Relaxed structures: TiAl7

In TiAl7, every Al atom was replaced by Ga or In. Each began in the structure of TiAl7, and the atoms and the lattice relaxed within its symmetry.

TiAl7 (Fm-3m), relaxed in optB88-vdW (VASP):
{"group": "Fm-3m", "cell": {"a": 8.053}, "sites": [["Al", "4b", 0, 0, 0.5], ["Al", "24d", 0, 0.25, 0.25], ["Ti", "4a", 0, 0, 0]]}

TiAl7 (Fm-3m), relaxed in r2SCAN+D3(BJ)-ATM (our DFT code):
{"group": "Fm-3m", "cell": {"a": 7.942}, "sites": [["Al", "4b", 0, 0, 0.5], ["Al", "24d", 0, 0.25, 0.25], ["Ti", "4a", 0, 0, 0]]}

TiAl7 (Fm-3m), relaxed in HSEsol (our DFT code):
{"group": "Fm-3m", "cell": {"a": 7.963}, "sites": [["Al", "4b", 0, 0, 0.5], ["Al", "24d", 0, 0.25, 0.25], ["Ti", "4a", 0, 0, 0]]}

TiGa7 (Fm-3m), relaxed in PBEsol (our DFT code):
{"group": "Fm-3m", "cell": {"a": 8.067}, "sites": [["Ga", "4b", 0, 0, 0.5], ["Ga", "24d", 0, 0.25, 0.25], ["Ti", "4a", 0, 0, 0]]}

TiGa7 (Fm-3m), relaxed in optB88-vdW (VASP):
{"group": "Fm-3m", "cell": {"a": 8.23}, "sites": [["Ga", "4b", 0, 0, 0.5], ["Ga", "24d", 0, 0.25, 0.25], ["Ti", "4a", 0, 0, 0]]}

TiGa7 (Fm-3m), relaxed in r2SCAN+D3(BJ)-ATM (our DFT code):
{"group": "Fm-3m", "cell": {"a": 8.052}, "sites": [["Ga", "4b", 0, 0, 0.5], ["Ga", "24d", 0, 0.25, 0.25], ["Ti", "4a", 0, 0, 0]]}

TiGa7 (Fm-3m), relaxed in OFR2 (VASP):
{"group": "Fm-3m", "cell": {"a": 8.062}, "sites": [["Ga", "4b", 0, 0, 0.5], ["Ga", "24d", 0, 0.25, 0.25], ["Ti", "4a", 0, 0, 0]]}

TiGa7 (Fm-3m), relaxed in HSEsol (our DFT code):
{"group": "Fm-3m", "cell": {"a": 8.037}, "sites": [["Ga", "4b", 0, 0, 0.5], ["Ga", "24d", 0, 0.25, 0.25], ["Ti", "4a", 0, 0, 0]]}

TiGa7 (Fm-3m), relaxed in HSE06 (our DFT code):
{"group": "Fm-3m", "cell": {"a": 8.135}, "sites": [["Ga", "4b", 0, 0, 0.5], ["Ga", "24d", 0, 0.25, 0.25], ["Ti", "4a", 0, 0, 0]]}

TiIn7 (Fm-3m), unstable to distortion according to a learned potential, relaxed in PBEsol (our DFT code):
{"group": "Fm-3m", "cell": {"a": 9.026}, "sites": [["In", "4b", 0, 0, 0.5], ["In", "24d", 0, 0.25, 0.25], ["Ti", "4a", 0, 0, 0]]}

TiIn7 (Fm-3m), unstable to distortion according to a learned potential, relaxed in optB88-vdW (VASP):
{"group": "Fm-3m", "cell": {"a": 9.216}, "sites": [["In", "4b", 0, 0, 0.5], ["In", "24d", 0, 0.25, 0.25], ["Ti", "4a", 0, 0, 0]]}

TiIn7 (Fm-3m), unstable to distortion according to a learned potential, relaxed in r2SCAN+D3(BJ)-ATM (our DFT code):
{"group": "Fm-3m", "cell": {"a": 9.047}, "sites": [["In", "4b", 0, 0, 0.5], ["In", "24d", 0, 0.25, 0.25], ["Ti", "4a", 0, 0, 0]]}

TiIn7 (Fm-3m), unstable to distortion according to a learned potential, relaxed in OFR2 (VASP):
{"group": "Fm-3m", "cell": {"a": 9.027}, "sites": [["In", "4b", 0, 0, 0.5], ["In", "24d", 0, 0.25, 0.25], ["Ti", "4a", 0, 0, 0]]}

TiIn7 (Fm-3m), unstable to distortion according to a learned potential, relaxed in HSEsol (our DFT code):
{"group": "Fm-3m", "cell": {"a": 8.992}, "sites": [["In", "4b", 0, 0, 0.5], ["In", "24d", 0, 0.25, 0.25], ["Ti", "4a", 0, 0, 0]]}

TiIn7 (Fm-3m), unstable to distortion according to a learned potential, relaxed in HSE06 (our DFT code):
{"group": "Fm-3m", "cell": {"a": 9.114}, "sites": [["In", "4b", 0, 0, 0.5], ["In", "24d", 0, 0.25, 0.25], ["Ti", "4a", 0, 0, 0]]}

TiGa7 (Fm-3m), held on the lattice of TiAl7, relaxed in r2SCAN (our DFT code):
{"group": "Fm-3m", "cell": {"a": 7.979}, "sites": [["Ga", "4b", 0, 0, 0.5], ["Ga", "24d", 0, 0.25, 0.25], ["Ti", "4a", 0, 0, 0]]}

TiGa7 (Fm-3m), held on the lattice of TiAl7, relaxed in PBEsol (our DFT code):
{"group": "Fm-3m", "cell": {"a": 7.989}, "sites": [["Ga", "4b", 0, 0, 0.5], ["Ga", "24d", 0, 0.25, 0.25], ["Ti", "4a", 0, 0, 0]]}

TiGa7 (Fm-3m), held on the lattice of TiAl7, relaxed in optB88-vdW (VASP):
{"group": "Fm-3m", "cell": {"a": 8.053}, "sites": [["Ga", "4b", 0, 0, 0.5], ["Ga", "24d", 0, 0.25, 0.25], ["Ti", "4a", 0, 0, 0]]}

TiGa7 (Fm-3m), held on the lattice of TiAl7, relaxed in r2SCAN+D3(BJ)-ATM (our DFT code):
{"group": "Fm-3m", "cell": {"a": 7.942}, "sites": [["Ga", "4b", 0, 0, 0.5], ["Ga", "24d", 0, 0.25, 0.25], ["Ti", "4a", 0, 0, 0]]}

TiGa7 (Fm-3m), held on the lattice of TiAl7, relaxed in OFR2 (VASP):
{"group": "Fm-3m", "cell": {"a": 7.962}, "sites": [["Ga", "4b", 0, 0, 0.5], ["Ga", "24d", 0, 0.25, 0.25], ["Ti", "4a", 0, 0, 0]]}

TiGa7 (Fm-3m), held on the lattice of TiAl7, relaxed in HSEsol (our DFT code):
{"group": "Fm-3m", "cell": {"a": 7.963}, "sites": [["Ga", "4b", 0, 0, 0.5], ["Ga", "24d", 0, 0.25, 0.25], ["Ti", "4a", 0, 0, 0]]}

TiGa7 (Fm-3m), held on the lattice of TiAl7, relaxed in HSE06 (our DFT code):
{"group": "Fm-3m", "cell": {"a": 8.004}, "sites": [["Ga", "4b", 0, 0, 0.5], ["Ga", "24d", 0, 0.25, 0.25], ["Ti", "4a", 0, 0, 0]]}
